Relaxed structures: CaPd2Sb

In CaPd2Sb, one Ca atom in 8 was replaced by Sr, Zr or Ba. All runs used one cell of 32 atoms, in which the atoms and the lattice relaxed.

CaPd2Sb (Pnma), relaxed in PBEsol:
{"group": "Pnma", "cell": {"a": 7.533, "b": 7.177, "c": 6.063}, "sites": [["Ca", "4c", 0.0224, 0.25, 0.1597], ["Pd", "8d", 0.1765, 0.0515, 0.573], ["Sb", "4c", 0.1242, 0.75, 0.3393]]}

CaPd2Sb (Pnma), relaxed in HSE06:
{"group": "Pnma", "cell": {"a": 7.581, "b": 7.214, "c": 6.164}, "sites": [["Ca", "4c", 0.021, 0.25, 0.1607], ["Pd", "8d", 0.1747, 0.0502, 0.5755], ["Sb", "4c", 0.1272, 0.75, 0.3386]]}

Sr substituting for Ca in CaPd2Sb (Pnma), 1 in 8, relaxed in r2SCAN:
32
Lattice="0.0032 7.1913 6.1588 0.0032 -7.1913 6.1588 7.6793 0 6.1628" pbc="T T T"
Pd 1.35 -0.357 2.678
Sb 0.986 1.858 4.073
Ca 0.18 -1.798 5.172
Ca 0.182 5.394 5.152
Pd 2.521 -3.971 5.644
Pd 2.521 0.375 5.644
Pd 2.472 3.204 5.807
Pd 5.188 -0.37 6.603
Sb 2.862 -1.798 7.081
Sb 2.853 5.394 7.208
Sb 6.755 -1.798 8.221
Ca 3.667 -5.379 8.251
Ca 3.667 1.783 8.251
Pd 1.306 -3.234 8.68
Pd 1.306 -0.361 8.68
Pd 1.353 3.953 8.837
Pd 6.379 -3.984 9.676
Pd 6.379 0.388 9.676
Pd 6.338 3.231 9.709
Sr 4.003 -1.798 10.208
Sb 0.989 1.738 10.232
Ca 4.037 5.394 10.217
Sb 4.821 -5.369 11.327
Sb 4.821 1.773 11.327
Pd 2.476 0.392 11.966
Pd 5.191 3.966 12.761
Pd 5.159 -3.25 12.859
Pd 5.159 -0.346 12.859
Ca 7.503 -5.422 13.306
Ca 7.503 1.827 13.306
Sb 6.702 -1.798 14.411
Pd 6.342 0.365 15.868

Sr substituting for Ca in CaPd2Sb (Pnma), 1 in 8, relaxed in PBEsol:
32
Lattice="0.005 7.1661 6.0984 0.005 -7.1661 6.0984 7.5717 0 6.1047" pbc="T T T"
Pd 1.348 -0.358 2.665
Sb 0.961 1.852 4.031
Ca 0.168 -1.792 5.131
Ca 0.177 5.375 5.099
Pd 2.47 -3.958 5.601
Pd 2.47 0.375 5.601
Pd 2.431 3.191 5.754
Pd 5.132 -0.371 6.529
Sb 2.84 -1.792 7.011
Sb 2.823 5.375 7.13
Sb 6.676 -1.792 8.145
Ca 3.625 -5.357 8.177
Ca 3.625 1.774 8.177
Pd 1.301 -3.222 8.597
Pd 1.301 -0.361 8.597
Pd 1.353 3.941 8.763
Pd 6.278 -3.97 9.577
Pd 6.278 0.387 9.577
Pd 6.235 3.216 9.608
Sr 3.947 -1.792 10.105
Sb 0.966 1.731 10.129
Ca 3.973 5.375 10.113
Sb 4.743 -5.348 11.222
Sb 4.743 1.765 11.222
Pd 2.436 0.392 11.853
Pd 5.137 3.954 12.628
Pd 5.1 -3.234 12.726
Pd 5.1 -0.349 12.726
Ca 7.406 -5.402 13.174
Ca 7.406 1.819 13.174
Sb 6.62 -1.792 14.278
Pd 6.24 0.367 15.706

Sr substituting for Ca in CaPd2Sb (Pnma), 1 in 8, relaxed in HSE06:
32
Lattice="0.0011 7.2041 6.2026 0.0011 -7.2041 6.2026 7.6101 0 6.204" pbc="T T T"
Pd 1.338 -0.352 2.675
Sb 0.986 1.848 4.101
Ca 0.158 -1.801 5.205
Ca 0.155 5.403 5.194
Pd 2.493 -3.972 5.693
Pd 2.493 0.37 5.693
Pd 2.45 3.221 5.824
Pd 5.141 -0.363 6.664
Sb 2.819 -1.801 7.142
Sb 2.823 5.403 7.25
Ca 3.651 -5.396 8.305
Sb 6.682 -1.801 8.285
Ca 3.651 1.794 8.305
Pd 1.294 -3.248 8.753
Pd 1.294 -0.354 8.753
Pd 1.339 3.954 8.878
Pd 6.316 -3.984 9.755
Pd 6.316 0.382 9.755
Pd 6.276 3.245 9.782
Sr 3.946 -1.801 10.28
Sb 0.987 1.754 10.303
Ca 3.974 5.403 10.296
Sb 4.782 -5.386 11.404
Sb 4.782 1.784 11.404
Pd 2.451 0.381 12.027
Pd 5.123 -3.259 12.932
Pd 5.123 -0.343 12.932
Pd 5.142 3.965 12.866
Ca 7.453 -5.428 13.397
Ca 7.453 1.826 13.397
Sb 6.63 -1.801 14.511
Pd 6.278 0.357 15.984

Zr substituting for Ca in CaPd2Sb (Pnma), 1 in 8, relaxed in r2SCAN:
32
Lattice="-0.0317 7.1819 6.053 -0.0317 -7.1819 6.053 7.6298 0 6.013" pbc="T T T"
Pd 1.407 -0.391 2.575
Sb 0.877 1.715 4.038
Ca 0.201 -1.795 5.106
Ca 0.165 5.386 5.074
Pd 2.61 3.329 5.242
Pd 2.42 -3.967 5.713
Pd 2.42 0.376 5.713
Pd 5.101 -0.343 6.658
Sb 2.904 5.386 6.944
Sb 2.854 -1.795 7.168
Ca 3.565 -5.446 8.111
Sb 6.731 -1.795 8.082
Ca 3.565 1.855 8.111
Pd 1.375 3.982 8.628
Pd 1.299 -3.226 8.735
Pd 1.299 -0.365 8.735
Pd 6.261 3.187 9.411
Pd 6.082 -3.862 9.56
Pd 6.082 0.271 9.56
Zr 4.019 -1.795 10.002
Sb 0.846 1.876 10.091
Ca 3.975 5.386 10.108
Sb 4.715 -5.51 11.109
Sb 4.715 1.919 11.109
Pd 2.579 0.261 11.295
Pd 5.164 -3.183 12.317
Pd 5.164 -0.408 12.317
Pd 5.069 3.934 12.711
Ca 7.373 -5.407 13.065
Ca 7.373 1.816 13.065
Sb 6.621 -1.795 14.088
Pd 6.229 0.404 15.464

Zr substituting for Ca in CaPd2Sb (Pnma), 1 in 8, relaxed in PBEsol:
32
Lattice="-0.0273 7.1518 6.0203 -0.0273 -7.1518 6.0203 7.5006 0 5.9854" pbc="T T T"
Pd 1.372 -0.389 2.562
Sb 0.853 1.709 4.011
Ca 0.191 -1.788 5.066
Ca 0.14 5.364 5.065
Pd 2.533 3.308 5.267
Pd 2.372 -3.954 5.682
Pd 2.372 0.378 5.682
Pd 5.028 -0.345 6.603
Sb 2.867 5.364 6.925
Sb 2.807 -1.788 7.104
Ca 3.52 -5.425 8.064
Sb 6.602 -1.788 8.059
Ca 3.52 1.849 8.064
Pd 1.345 3.965 8.582
Pd 1.327 -3.204 8.724
Pd 1.327 -0.372 8.724
Pd 6.146 3.18 9.344
Pd 5.996 -3.868 9.496
Pd 5.996 0.292 9.496
Zr 3.914 -1.788 9.957
Sb 0.826 1.867 10.031
Ca 3.908 5.364 10.046
Sb 4.634 -5.48 11.048
Sb 4.634 1.904 11.048
Pd 2.505 0.268 11.287
Pd 5.094 -3.171 12.249
Pd 5.094 -0.405 12.249
Pd 5 3.921 12.623
Ca 7.275 -5.38 12.992
Ca 7.275 1.804 12.992
Sb 6.543 -1.788 14.009
Pd 6.119 0.396 15.364

Zr substituting for Ca in CaPd2Sb (Pnma), 1 in 8, relaxed in HSE06:
32
Lattice="-0.0261 7.1951 6.0868 -0.0261 -7.1951 6.0868 7.5703 0 6.0533" pbc="T T T"
Pd 1.353 -0.383 2.572
Sb 0.894 1.725 4.058
Ca 0.207 -1.799 5.138
Ca 0.134 5.396 5.115
Pd 2.559 3.339 5.317
Pd 2.406 -3.958 5.741
Pd 2.406 0.36 5.741
Pd 5.098 -0.342 6.609
Sb 2.858 5.396 7.005
Sb 2.877 -1.799 7.24
Ca 3.559 -5.437 8.142
Sb 6.61 -1.799 8.145
Ca 3.559 1.839 8.142
Pd 1.326 3.98 8.659
Pd 1.311 -3.235 8.781
Pd 1.311 -0.363 8.781
Pd 6.211 3.207 9.486
Pd 6.094 -3.874 9.629
Pd 6.094 0.276 9.629
Zr 3.97 -1.799 10.13
Sb 0.868 1.873 10.145
Ca 3.931 5.396 10.152
Sb 4.683 -5.477 11.151
Sb 4.683 1.879 11.151
Pd 2.533 0.258 11.404
Pd 5.121 -3.19 12.424
Pd 5.121 -0.407 12.424
Pd 5.072 3.939 12.696
Ca 7.334 -5.395 13.139
Ca 7.334 1.798 13.139
Sb 6.585 -1.799 14.175
Pd 6.185 0.39 15.573

Ba substituting for Ca in CaPd2Sb (Pnma), 1 in 8, relaxed in r2SCAN:
32
Lattice="0.003 7.1771 6.2134 0.003 -7.1771 6.2134 7.7005 0 6.2172" pbc="T T T"
Pd 1.362 -0.348 2.766
Sb 1.01 1.913 4.106
Ca 0.173 -1.794 5.22
Ca 0.163 5.383 5.185
Pd 2.544 -3.977 5.647
Pd 2.544 0.388 5.647
Pd 2.455 3.183 5.944
Pd 5.214 -0.374 6.645
Sb 2.855 -1.794 7.071
Sb 2.834 5.383 7.329
Ca 3.688 -5.36 8.324
Sb 6.813 -1.794 8.276
Ca 3.688 1.771 8.324
Pd 1.272 -3.237 8.658
Pd 1.272 -0.351 8.658
Pd 1.365 3.937 8.98
Pd 6.427 -3.995 9.744
Pd 6.427 0.407 9.744
Pd 6.355 3.227 9.796
Ba 3.976 -1.794 10.292
Sb 1.013 1.676 10.319
Ca 4.058 5.383 10.3
Sb 4.851 -5.347 11.432
Sb 4.851 1.758 11.432
Pd 2.458 0.405 12.157
Pd 5.217 3.963 12.858
Pd 5.15 -3.262 13.032
Pd 5.15 -0.326 13.032
Ca 7.53 -5.444 13.419
Ca 7.53 1.855 13.419
Sb 6.703 -1.794 14.54
Pd 6.358 0.362 16.009

Ba substituting for Ca in CaPd2Sb (Pnma), 1 in 8, relaxed in PBEsol:
32
Lattice="0.0061 7.1499 6.1473 0.0061 -7.1499 6.1473 7.5958 0 6.1549" pbc="T T T"
Pd 1.359 -0.349 2.75
Sb 0.984 1.905 4.061
Ca 0.167 5.362 5.122
Ca 0.163 -1.787 5.179
Pd 2.492 -3.961 5.605
Pd 2.492 0.386 5.605
Pd 2.421 3.17 5.88
Pd 5.163 -0.373 6.562
Sb 2.844 -1.787 7.003
Sb 2.803 5.362 7.241
Ca 3.647 -5.332 8.242
Sb 6.736 -1.787 8.191
Ca 3.647 1.757 8.242
Pd 1.27 -3.225 8.565
Pd 1.27 -0.35 8.565
Pd 1.365 3.924 8.897
Pd 6.327 -3.976 9.637
Pd 6.327 0.401 9.637
Pd 6.254 3.21 9.69
Ba 3.931 -1.787 10.183
Sb 0.99 1.67 10.208
Ca 3.997 5.362 10.187
Sb 4.773 -5.32 11.315
Sb 4.773 1.745 11.315
Pd 2.427 0.405 12.027
Pd 5.169 3.948 12.709
Pd 5.093 -3.244 12.891
Pd 5.093 -0.331 12.891
Ca 7.433 -5.419 13.277
Ca 7.433 1.844 13.277
Sb 6.625 -1.787 14.399
Pd 6.26 0.365 15.837

Ba substituting for Ca in CaPd2Sb (Pnma), 1 in 8, relaxed in HSE06:
32
Lattice="0.0004 7.1928 6.2516 0.0004 -7.1928 6.2516 7.6326 0 6.2523" pbc="T T T"
Pd 1.347 -0.346 2.744
Sb 1.009 1.891 4.13
Ca 0.152 -1.798 5.246
Ca 0.141 5.395 5.227
Pd 2.516 -3.977 5.702
Pd 2.516 0.381 5.702
Pd 2.436 3.203 5.947
Pd 5.162 -0.366 6.707
Sb 2.806 -1.798 7.135
Sb 2.813 5.395 7.357
Sb 6.737 -1.798 8.334
Ca 3.67 -5.385 8.365
Ca 3.67 1.788 8.365
Pd 1.257 -3.252 8.741
Pd 1.257 -0.345 8.741
Pd 1.348 3.942 8.996
Pd 6.362 -3.998 9.814
Pd 6.362 0.401 9.814
Pd 6.295 3.244 9.864
Ba 3.924 -1.798 10.353
Sb 1.01 1.706 10.382
Ca 3.993 5.395 10.377
Sb 4.807 -5.369 11.495
Sb 4.807 1.773 11.495
Pd 2.436 0.393 12.199
Pd 5.163 3.962 12.959
Pd 5.128 -3.27 13.077
Pd 5.128 -0.327 13.077
Ca 7.477 -5.447 13.497
Ca 7.477 1.851 13.497
Sb 6.632 -1.798 14.631
Pd 6.295 0.353 16.116
